Relaxed structures: InGaAs2

Films of InGaAs2 with (11-20) faces were cut to different thicknesses. Each has the bulk's composition, and bare surfaces. The in-plane lattice was held at the bulk's, and all atoms relaxed.

The (11-20) surface of InGaAs2 (P3m1), 4.1 Å film, relaxed in r2SCAN (VASP):
8
Lattice="6.8636 0 0 0 7.1895 0 0 0 15.0712" pbc="T T F"
As 4.529 1.111 6.149
As 0.888 6.066 6.405
Ga 6.706 0.919 7.17
In 3.334 6.283 7.266
In 3.334 2.688 7.805
Ga 6.706 4.514 7.901
As 0.888 2.472 8.666
As 4.529 4.706 8.922

The (11-20) surface of InGaAs2 (P3m1), 6.2 Å film, relaxed in r2SCAN (VASP):
12
Lattice="6.8636 0 0 0 7.1895 0 0 0 17.1423" pbc="T T F"
As 4.461 1.384 6.194
As 0.765 5.856 6.365
In 3.291 6.338 6.794
Ga 6.681 0.823 6.949
In 3.601 2.288 8.571
As 0.879 2.394 8.571
As 4.491 4.787 8.571
Ga 0.141 4.865 8.571
Ga 6.681 0.823 10.193
In 3.291 6.338 10.348
As 0.765 5.856 10.778
As 4.461 1.384 10.948

The (11-20) surface of InGaAs2 (P3m1), 8.3 Å film, relaxed in r2SCAN (VASP):
16
Lattice="6.8636 0 0 0 7.1895 0 0 0 19.2135" pbc="T T F"
As 4.454 1.327 6.119
As 0.761 5.898 6.43
In 3.27 6.362 6.93
Ga 6.629 0.833 7.032
In 3.527 2.34 8.38
Ga 0.092 4.815 8.54
As 0.849 2.4 8.579
As 4.467 4.781 8.617
As 4.467 1.187 10.597
As 0.849 5.995 10.635
Ga 0.092 1.221 10.673
In 3.527 5.935 10.834
Ga 6.629 4.428 12.181
In 3.27 2.767 12.284
As 0.761 2.304 12.784
As 4.454 4.921 13.095
